Relaxed structures: TiIr3O8

One point defect at a time was put into TiIr3O8: O vacancy (site 2 of 4); Ir vacancy (site 1 of 2). The perfect cell has 24 atoms. Its lattice was held, and the atoms relaxed.

TiIr3O8 (P2/m), relaxed in PBE (VASP):
{"group": "P2/m", "cell": {"a": 4.565, "b": 3.147, "c": 9.138, "beta": 90.08}, "sites": [["Ir", "1h", 0.5, 0.5, 0.5], ["Ir", "2m", 0.0024, 0, 0.7481], ["O", "2m", 0.3077, 0, 0.4041], ["O", "2m", 0.3087, 0, 0.9043], ["O", "2n", 0.1932, 0.5, 0.1545], ["O", "2n", 0.1941, 0.5, 0.6524], ["Ti", "1e", 0.5, 0.5, 0]]}

A neutral O vacancy (site 2 of 4) in TiIr3O8 (P2/m), 24-atom cell, relaxed in PBE (VASP):
23
Lattice="-4.5648 3.1468 0.0031 4.5648 3.1468 -0.0031 0.0062 3.1468 -9.138" pbc="T T T"
Ti -2.343 4.72 -9.004
O -1.381 6.244 -8.294
O 3.184 6.343 -8.297
O 0.903 4.72 -7.737
O 0.874 7.867 -7.728
Ir -0.009 3.157 -6.834
Ir -0.009 6.283 -6.834
O -0.878 4.72 -5.951
O 3.668 4.72 -5.974
O 1.411 3.143 -5.444
O 1.411 6.297 -5.444
Ir -2.268 4.72 -4.553
Ir 2.262 4.72 -4.561
O -1.411 3.12 -3.668
O -1.411 6.321 -3.668
O -3.669 4.72 -3.167
O 0.916 4.72 -3.168
Ir 0.008 3.072 -2.299
Ir 0.008 6.369 -2.299
O -0.873 4.72 -1.426
O -3.13 3.139 -0.894
O 1.435 3.154 -0.897
Ti -2.305 4.72 -0.099

A neutral Ir vacancy (site 1 of 2) in TiIr3O8 (P2/m), 24-atom cell, relaxed in PBE (VASP):
23
Lattice="-4.5648 3.1468 0.0031 4.5648 3.1468 -0.0031 0.0062 3.1468 -9.138" pbc="T T T"
O -1.418 6.294 -8.212
O 3.165 6.294 -8.145
O 0.854 4.715 -7.699
O 0.854 7.872 -7.699
Ir -0.04 6.294 -6.874
Ir 0.001 3.147 -6.817
O -0.879 4.733 -5.954
O 3.686 4.707 -5.957
O 1.438 6.294 -5.513
O 1.388 3.147 -5.425
Ir -2.297 4.684 -4.552
Ir 2.268 4.756 -4.555
O -1.346 3.147 -3.818
O -1.422 6.294 -3.687
O -3.62 4.559 -3.237
O 0.945 4.881 -3.24
Ir 0.038 6.294 -2.305
O -0.915 1.346 -1.329
O -0.915 4.947 -1.329
O -3.13 3.147 -0.883
O 1.401 3.147 -0.736
Ti 2.283 1.647 -0.127
Ti 2.283 4.647 -0.127
